Relaxed structures: Ge3N4

Shear strain was applied to Ge3N4 between [1-100] and [11-20]. The strain is the decrease of the right angle between them, in hundredths of a radian. Only the atoms relaxed in the strained cells.

Ge3N4 (P63/m), +1.2% shear strain between [1-100] and [11-20], relaxed in HSE06 (VASP):
{"group": "P2_1/m", "cell": {"a": 7.984, "b": 3.074, "c": 8.026, "beta": 119.48}, "sites": [["Ge", "2e", 0.1725, 0.75, 0.4089], ["Ge", "2e", 0.2329, 0.75, 0.829], ["Ge", "2e", 0.4059, 0.25, 0.2344], ["N", "2e", 0.0291, 0.25, 0.3324], ["N", "2e", 0.2999, 0.25, 0.9721], ["N", "2e", 0.3312, 0.75, 0.3034], ["N", "2e", 0.3334, 0.75, 0.668]]}

Ge3N4 (P63/m), +1.2% shear strain between [1-100] and [11-20], relaxed in PBEsol (GPAW):
{"group": "P2_1/m", "cell": {"a": 8.052, "b": 3.098, "c": 8.094, "beta": 119.48}, "sites": [["Ge", "2e", 0.1696, 0.75, 0.4095], ["Ge", "2e", 0.2361, 0.75, 0.8319], ["Ge", "2e", 0.4064, 0.25, 0.2378], ["N", "2e", 0.0258, 0.25, 0.3325], ["N", "2e", 0.3029, 0.25, 0.9754], ["N", "2e", 0.3312, 0.75, 0.3068], ["N", "2e", 0.3335, 0.75, 0.6681]]}

Ge3N4 (P63/m), +2.4% shear strain between [1-100] and [11-20], relaxed in HSE06 (VASP):
{"group": "P2_1/m", "cell": {"a": 7.943, "b": 3.074, "c": 8.027, "beta": 118.97}, "sites": [["Ge", "2e", 0.1733, 0.75, 0.4115], ["Ge", "2e", 0.2312, 0.75, 0.8297], ["Ge", "2e", 0.4056, 0.25, 0.2342], ["N", "2e", 0.0299, 0.25, 0.3342], ["N", "2e", 0.2977, 0.25, 0.9725], ["N", "2e", 0.3318, 0.75, 0.3044], ["N", "2e", 0.3335, 0.75, 0.6692]]}

Ge3N4 (P63/m), +2.4% shear strain between [1-100] and [11-20], relaxed in PBEsol (GPAW):
{"group": "P2_1/m", "cell": {"a": 8.01, "b": 3.098, "c": 8.094, "beta": 118.97}, "sites": [["Ge", "2e", 0.1705, 0.75, 0.4123], ["Ge", "2e", 0.2342, 0.75, 0.8325], ["Ge", "2e", 0.4059, 0.25, 0.2376], ["N", "2e", 0.0267, 0.25, 0.3346], ["N", "2e", 0.3002, 0.25, 0.9757], ["N", "2e", 0.3319, 0.75, 0.308], ["N", "2e", 0.3336, 0.75, 0.6696]]}

Ge3N4 (P63/m), +3.6% shear strain between [1-100] and [11-20], relaxed in HSE06 (VASP):
{"group": "P2_1/m", "cell": {"a": 7.901, "b": 3.074, "c": 8.027, "beta": 118.44}, "sites": [["Ge", "2e", 0.1741, 0.75, 0.4141], ["Ge", "2e", 0.2293, 0.75, 0.8302], ["Ge", "2e", 0.4052, 0.25, 0.2339], ["N", "2e", 0.0307, 0.25, 0.3361], ["N", "2e", 0.2953, 0.25, 0.9728], ["N", "2e", 0.3323, 0.75, 0.3054], ["N", "2e", 0.3336, 0.75, 0.6705]]}

Ge3N4 (P63/m), +3.6% shear strain between [1-100] and [11-20], relaxed in PBEsol (GPAW):
{"group": "P2_1/m", "cell": {"a": 7.968, "b": 3.098, "c": 8.095, "beta": 118.44}, "sites": [["Ge", "2e", 0.1713, 0.75, 0.4151], ["Ge", "2e", 0.2322, 0.75, 0.8331], ["Ge", "2e", 0.4055, 0.25, 0.2373], ["N", "2e", 0.0275, 0.25, 0.3366], ["N", "2e", 0.2975, 0.25, 0.976], ["N", "2e", 0.3326, 0.75, 0.3092], ["N", "2e", 0.3338, 0.75, 0.671]]}
